Relaxed structures: Bi6TeSe5

In Bi6TeSe5, every Bi atom was replaced by P, Sc or Sb. Each began in the structure of Bi6TeSe5, and the atoms and the lattice relaxed within its symmetry.

Sb6TeSe5 (P3m1), held on the lattice of Bi6TeSe5, relaxed in PBE+D3(BJ) (VASP):
{"group": "P3m1", "cell": {"a": 4.253, "c": 22.863}, "sites": [["Sb", "1a", 0, 0, 0.1238], ["Sb", "1a", 0, 0, 0.8707], ["Sb", "1b", "1/3", "2/3", 0.2803], ["Sb", "1b", "1/3", "2/3", 0.5436], ["Sb", "1c", "2/3", "1/3", 0.4743], ["Sb", "1c", "2/3", "1/3", 0.7139], ["Se", "1a", 0, 0, 0.6484], ["Se", "1b", "1/3", "2/3", 0.0603], ["Se", "1b", "1/3", "2/3", 0.7906], ["Se", "1c", "2/3", "1/3", 0.2028], ["Se", "1c", "2/3", "1/3", 0.9339], ["Te", "1a", 0, 0, 0.3571]]}
